Relaxed structures: AlP

Shear strain was applied to AlP between [110] and [001]. The strain is the decrease of the right angle between them, in hundredths of a radian. Only the atoms relaxed in the strained cells.

AlP (F-43m), +0.75% shear strain between [110] and [001], relaxed in PBEsol (GPAW):
{"group": "Cm", "cell": {"a": 6.683, "b": 3.872, "c": 3.872, "beta": 124.98}, "sites": [["Al", "2a", 0.5, 0.5, 0.0008], ["P", "2a", 0.25, 0, 0.7492]]}

AlP (F-43m), +1.5% shear strain between [110] and [001], relaxed in PBEsol (GPAW):
{"group": "Cm", "cell": {"a": 6.66, "b": 3.872, "c": 3.872, "beta": 124.69}, "sites": [["Al", "2a", 0.5, 0.5, 0.0016], ["P", "2a", 0.25, 0, 0.7484]]}

AlP (F-43m), +2.25% shear strain between [110] and [001], relaxed in PBEsol (GPAW):
{"group": "Cm", "cell": {"a": 6.636, "b": 3.872, "c": 3.873, "beta": 124.4}, "sites": [["Al", "2a", 0.4999, 0.5, 0.0024], ["P", "2a", 0.2501, 0, 0.7476]]}
